Relaxed structures: ZrS2

In a sheet of ZrS2, one S atom in 24 was replaced by N, P or Cl. All runs used one cell of 36 atoms, in which the atoms and the in-plane lattice relaxed.

N substituting for S in a sheet of ZrS2, 1 in 24, relaxed in r2SCAN (our DFT code):
36
Lattice="11.0003 6.351 0 -11.0003 6.351 0 0 0 15.9103" pbc="T T F"
S -3.628 2.108 6.486
S 3.628 2.108 6.486
S -9.179 5.33 6.486
S -5.486 5.284 6.478
S -1.806 5.263 6.486
S 1.806 5.263 6.486
S 5.486 5.284 6.478
S 9.179 5.33 6.486
S -3.667 8.468 6.494
S 0 8.484 6.478
S 3.667 8.468 6.494
N 0 2.117 7.211
Zr 0 0.182 7.904
Zr -1.676 3.085 7.904
Zr 1.676 3.085 7.904
Zr -5.466 3.172 7.934
Zr 5.466 3.172 7.934
Zr -3.646 6.323 7.934
Zr 3.646 6.323 7.934
Zr -7.333 6.351 7.935
Zr 0 6.351 7.935
Zr 7.333 6.351 7.935
Zr -1.819 9.558 7.934
Zr 1.819 9.558 7.934
S -7.322 4.227 9.376
S -3.649 4.224 9.374
S 3.649 4.224 9.374
S 7.322 4.227 9.376
S 0 4.306 9.446
S -9.104 7.373 9.446
S -5.489 7.403 9.376
S -1.834 7.423 9.376
S 1.834 7.423 9.376
S 5.489 7.403 9.376
S 9.104 7.373 9.446
S 0 10.606 9.374

N substituting for S in a sheet of ZrS2, 1 in 24, relaxed in PBEsol (our DFT code):
36
Lattice="10.8242 6.2494 0 -10.8242 6.2494 0 0 0 15.9103" pbc="T T F"
S -3.585 2.074 6.471
S 3.585 2.074 6.471
S -9.024 5.232 6.471
S -5.397 5.199 6.474
S -1.785 5.192 6.471
S 1.785 5.192 6.471
S 5.397 5.199 6.474
S 9.024 5.232 6.471
S -3.608 8.332 6.493
S 3.608 8.332 6.493
S 0 8.35 6.474
N 0 2.083 7.17
Zr 0 0.166 7.883
Zr -1.661 3.042 7.883
Zr 1.661 3.042 7.883
Zr -5.381 3.121 7.943
Zr 5.381 3.121 7.943
Zr -7.215 6.249 7.936
Zr -3.589 6.224 7.943
Zr 3.589 6.224 7.943
Zr 7.215 6.249 7.936
Zr 0 6.25 7.936
Zr -1.792 9.403 7.943
Zr 1.792 9.403 7.943
S -3.579 4.149 9.388
S 3.579 4.149 9.388
S -7.206 4.162 9.396
S 0 4.227 9.442
S 7.206 4.162 9.396
S -8.967 7.26 9.442
S -5.403 7.284 9.396
S -1.803 7.302 9.396
S 1.803 7.302 9.396
S 5.403 7.284 9.396
S 8.967 7.26 9.442
S 0 10.449 9.388

N substituting for S in a sheet of ZrS2, 1 in 24, relaxed in r2SCAN+rVV10 (our DFT code):
36
Lattice="10.9567 6.3258 0 -10.9567 6.3258 0 0 0 15.9103" pbc="T T F"
S -3.616 2.099 6.48
S 3.616 2.099 6.48
S -1.8 5.245 6.48
S 1.8 5.245 6.48
S -9.14 5.307 6.48
S -5.465 5.264 6.475
S 5.465 5.264 6.475
S 9.14 5.307 6.48
S -3.652 8.434 6.491
S 3.652 8.434 6.491
S 0 8.45 6.475
N 0 2.109 7.201
Zr 0 0.177 7.899
Zr -1.673 3.074 7.899
Zr 1.673 3.074 7.899
Zr -5.444 3.159 7.935
Zr 5.444 3.159 7.935
Zr -7.304 6.326 7.938
Zr -3.632 6.298 7.935
Zr 0 6.326 7.938
Zr 3.632 6.298 7.935
Zr 7.304 6.326 7.938
Zr -1.812 9.52 7.935
Zr 1.812 9.52 7.935
S -7.293 4.21 9.383
S -3.632 4.205 9.379
S 3.632 4.205 9.379
S 7.293 4.21 9.383
S 0 4.287 9.448
S -9.071 7.345 9.448
S 9.071 7.345 9.448
S -5.466 7.374 9.383
S -1.827 7.394 9.383
S 1.827 7.394 9.383
S 5.466 7.374 9.383
S 0 10.567 9.379

N substituting for S in a sheet of ZrS2, 1 in 24, relaxed in HSE06 (VASP):
36
Lattice="10.9417 6.3172 0 -10.9417 6.3172 0 0 0 15.9103" pbc="T T F"
S -3.612 2.096 6.485
S 3.612 2.096 6.485
S -1.797 5.239 6.485
S 1.797 5.239 6.485
S -9.127 5.3 6.485
S -5.456 5.256 6.479
S 5.456 5.256 6.479
S 9.127 5.3 6.485
S -3.647 8.423 6.496
S 0 8.44 6.479
S 3.647 8.423 6.496
N 0 2.106 7.212
Zr 0 0.18 7.903
Zr -1.668 3.069 7.903
Zr 1.668 3.069 7.903
Zr -5.436 3.154 7.934
Zr 5.436 3.154 7.934
Zr -7.293 6.317 7.935
Zr -3.626 6.289 7.934
Zr 0 6.318 7.935
Zr 3.626 6.289 7.934
Zr 7.293 6.317 7.935
Zr -1.81 9.508 7.934
Zr 1.81 9.508 7.934
S -7.283 4.204 9.377
S -3.628 4.201 9.374
S 3.628 4.201 9.374
S 7.283 4.204 9.377
S 0 4.284 9.443
S -9.056 7.334 9.443
S 9.056 7.334 9.443
S -5.459 7.364 9.377
S -1.824 7.383 9.377
S 1.824 7.383 9.377
S 5.459 7.364 9.377
S 0 10.55 9.374

P substituting for S in a sheet of ZrS2, 1 in 24, relaxed in r2SCAN (our DFT code):
36
Lattice="11.0532 6.3816 0 -11.0532 6.3816 0 0 0 15.9103" pbc="T T F"
P 0 2.127 6.449
S -9.205 5.319 6.514
S -5.522 5.315 6.515
S -1.838 5.323 6.514
S 1.838 5.323 6.514
S 5.522 5.315 6.515
S 9.205 5.319 6.514
S -7.367 8.503 6.514
S -3.684 8.509 6.517
S 0 8.514 6.515
S 3.684 8.509 6.517
S 7.367 8.503 6.514
Zr 0 0.04 7.954
Zr -5.518 3.189 7.957
Zr -1.807 3.171 7.954
Zr 1.807 3.171 7.954
Zr 5.518 3.189 7.957
Zr -7.371 6.383 7.951
Zr -3.679 6.374 7.957
Zr 0 6.379 7.951
Zr 3.679 6.374 7.957
Zr 7.371 6.383 7.951
Zr -1.839 9.581 7.957
Zr 1.839 9.581 7.957
S -7.367 4.253 9.397
S -3.691 4.258 9.402
S 0 4.276 9.41
S 3.691 4.258 9.402
S 7.367 4.253 9.397
S -9.192 7.434 9.41
S -5.525 7.444 9.397
S -1.842 7.447 9.397
S 1.842 7.447 9.397
S 5.525 7.444 9.397
S 9.192 7.434 9.41
S 0 10.629 9.402

P substituting for S in a sheet of ZrS2, 1 in 24, relaxed in PBEsol (our DFT code):
36
Lattice="10.8644 6.2726 0 -10.8644 6.2726 0 0 0 15.9103" pbc="T T F"
P 0 2.091 6.445
S -9.047 5.231 6.498
S -5.427 5.224 6.501
S -1.804 5.231 6.498
S 1.804 5.231 6.498
S 5.427 5.224 6.501
S 9.047 5.231 6.498
S -7.243 8.356 6.498
S -3.621 8.363 6.501
S 0 8.37 6.501
S 3.621 8.363 6.501
S 7.243 8.356 6.498
Zr 0 0.036 7.956
Zr -5.421 3.133 7.956
Zr -1.78 3.118 7.956
Zr 1.78 3.118 7.956
Zr 5.421 3.133 7.956
Zr -7.245 6.274 7.952
Zr -3.613 6.265 7.956
Zr 0 6.27 7.952
Zr 3.613 6.265 7.956
Zr 7.245 6.274 7.952
Zr -1.808 9.42 7.956
Zr 1.808 9.42 7.956
S -7.24 4.179 9.41
S -3.624 4.183 9.417
S 0 4.207 9.426
S 3.624 4.183 9.417
S 7.24 4.179 9.41
S -9.032 7.306 9.426
S -5.428 7.317 9.41
S -1.812 7.322 9.41
S 1.812 7.322 9.41
S 5.428 7.317 9.41
S 9.032 7.306 9.426
S 0 10.451 9.417

P substituting for S in a sheet of ZrS2, 1 in 24, relaxed in r2SCAN+rVV10 (our DFT code):
36
Lattice="11.0085 6.3558 0 -11.0085 6.3558 0 0 0 15.9103" pbc="T T F"
P 0 2.119 6.442
S -9.167 5.297 6.508
S -5.5 5.294 6.51
S -1.831 5.302 6.508
S 1.831 5.302 6.508
S 5.5 5.294 6.51
S 9.167 5.297 6.508
S -7.336 8.468 6.508
S -3.67 8.474 6.512
S 0 8.48 6.51
S 3.67 8.474 6.512
S 7.336 8.468 6.508
Zr 0 0.04 7.952
Zr -5.495 3.176 7.957
Zr -1.8 3.158 7.952
Zr 1.8 3.158 7.952
Zr 5.495 3.176 7.957
Zr -3.664 6.349 7.957
Zr 3.664 6.349 7.957
Zr -7.341 6.357 7.952
Zr 0 6.353 7.952
Zr 7.341 6.357 7.952
Zr -1.831 9.542 7.957
Zr 1.831 9.542 7.957
S -7.337 4.236 9.403
S -3.674 4.24 9.408
S 3.674 4.24 9.408
S 7.337 4.236 9.403
S 0 4.258 9.415
S -9.155 7.404 9.415
S -5.502 7.414 9.403
S -1.835 7.418 9.403
S 1.835 7.418 9.403
S 5.502 7.414 9.403
S 9.155 7.404 9.415
S 0 10.588 9.408

Cl substituting for S in a sheet of ZrS2, 1 in 24, relaxed in r2SCAN (our DFT code):
36
Lattice="11.0535 6.3817 0 -11.0535 6.3817 0 0 0 15.9103" pbc="T T F"
S -3.657 2.15 6.524
Cl 0 2.127 6.505
S 3.657 2.15 6.524
S -5.546 5.329 6.492
S -1.848 5.283 6.524
S 1.848 5.283 6.524
S 5.546 5.329 6.492
S -3.684 8.509 6.46
S 0 8.487 6.492
S 3.684 8.509 6.46
S -1.809 11.713 6.524
S 1.809 11.713 6.524
Zr -3.706 6.406 7.923
Zr 3.706 6.406 7.923
Zr -1.853 9.542 7.923
Zr 1.853 9.542 7.923
Zr -5.495 9.579 7.923
Zr 5.495 9.579 7.923
Zr -7.378 6.387 7.956
Zr 0 6.371 7.956
Zr 7.378 6.387 7.956
Zr -1.949 3.252 8.055
Zr 1.949 3.252 8.055
Zr 0 12.641 8.055
S -1.828 1.072 9.398
S 1.828 1.072 9.398
S 0 4.238 9.398
S -3.722 4.276 9.429
S 3.722 4.276 9.429
S -1.85 7.446 9.382
S 1.85 7.446 9.382
S -5.522 7.452 9.382
S 5.522 7.452 9.382
S -3.682 10.629 9.382
S 0 10.593 9.429
S 3.682 10.629 9.382

Cl substituting for S in a sheet of ZrS2, 1 in 24, relaxed in PBEsol (our DFT code):
36
Lattice="10.8695 6.2755 0 -10.8695 6.2755 0 0 0 15.9103" pbc="T T F"
S -3.623 8.367 6.446
S 3.623 8.367 6.446
S -3.595 2.114 6.511
Cl 0 2.092 6.502
S 3.595 2.114 6.511
S -5.456 5.242 6.477
S -1.816 5.194 6.511
S 1.816 5.194 6.511
S 5.456 5.242 6.477
S 0 8.342 6.477
S -1.778 11.519 6.511
S 1.778 11.519 6.511
Zr -3.645 6.298 7.922
Zr 3.645 6.298 7.922
Zr -5.405 9.421 7.922
Zr -1.82 9.384 7.922
Zr 1.82 9.384 7.922
Zr 5.405 9.421 7.922
Zr -7.255 6.281 7.957
Zr 0 6.265 7.957
Zr 7.255 6.281 7.957
Zr -1.91 3.194 8.051
Zr 1.91 3.194 8.051
Zr 0 12.438 8.051
S -1.798 1.054 9.415
S 1.798 1.054 9.415
S -3.664 4.207 9.439
S 0 4.168 9.415
S 3.664 4.207 9.439
S -5.43 7.328 9.395
S -1.82 7.322 9.395
S 1.82 7.322 9.395
S 5.43 7.328 9.395
S 0 10.412 9.439
S -3.62 10.451 9.395
S 3.62 10.451 9.395

Cl substituting for S in a sheet of ZrS2, 1 in 24, relaxed in r2SCAN+rVV10 (our DFT code):
36
Lattice="11.0079 6.3554 0 -11.0079 6.3554 0 0 0 15.9103" pbc="T T F"
S -3.64 2.141 6.519
Cl 0 2.118 6.505
S 3.64 2.141 6.519
S -5.524 5.308 6.486
S -1.839 5.26 6.519
S 1.839 5.26 6.519
S 5.524 5.308 6.486
S -3.669 8.474 6.454
S 0 8.451 6.486
S 3.669 8.474 6.454
S -1.801 11.666 6.519
S 1.801 11.666 6.519
Zr -3.689 6.379 7.922
Zr 3.689 6.379 7.922
Zr -5.474 9.539 7.922
Zr -1.845 9.504 7.922
Zr 1.845 9.504 7.922
Zr 5.474 9.539 7.922
Zr 0 6.346 7.956
Zr -7.347 6.36 7.956
Zr 7.347 6.36 7.956
Zr -1.938 3.237 8.056
Zr 1.938 3.237 8.056
Zr 0 12.592 8.056
S -1.821 1.067 9.406
S 1.821 1.067 9.406
S 0 4.222 9.406
S -3.707 4.259 9.433
S 3.707 4.259 9.433
S -5.499 7.421 9.386
S -1.843 7.416 9.386
S 1.843 7.416 9.386
S 5.499 7.421 9.386
S 0 10.548 9.433
S -3.666 10.585 9.386
S 3.666 10.585 9.386

Cl substituting for S in a sheet of ZrS2, 1 in 24, relaxed in HSE06 (our DFT code):
36
Lattice="11.0002 6.3509 0 -11.0002 6.3509 0 0 0 15.9103" pbc="T T F"
S -3.639 2.14 6.525
Cl 0 2.117 6.507
S 3.639 2.14 6.525
S -5.521 5.304 6.493
S -1.839 5.258 6.525
S 1.839 5.258 6.525
S 5.521 5.304 6.493
S 0 8.444 6.493
S -3.667 8.468 6.459
S 3.667 8.468 6.459
S -1.8 11.656 6.525
S 1.8 11.656 6.525
Zr -3.688 6.375 7.923
Zr 3.688 6.375 7.923
Zr -5.469 9.533 7.923
Zr -1.844 9.496 7.923
Zr 1.844 9.496 7.923
Zr 5.469 9.533 7.923
Zr 0 6.342 7.957
Zr -7.341 6.355 7.957
Zr 7.341 6.355 7.957
Zr -1.939 3.237 8.052
Zr 1.939 3.237 8.052
Zr 0 12.579 8.052
S -1.819 1.067 9.397
S 1.819 1.067 9.397
S 0 4.218 9.397
S -3.704 4.256 9.429
S 3.704 4.256 9.429
S -5.495 7.415 9.381
S -1.841 7.411 9.381
S 1.841 7.411 9.381
S 5.495 7.415 9.381
S 0 10.542 9.429
S -3.664 10.578 9.381
S 3.664 10.578 9.381
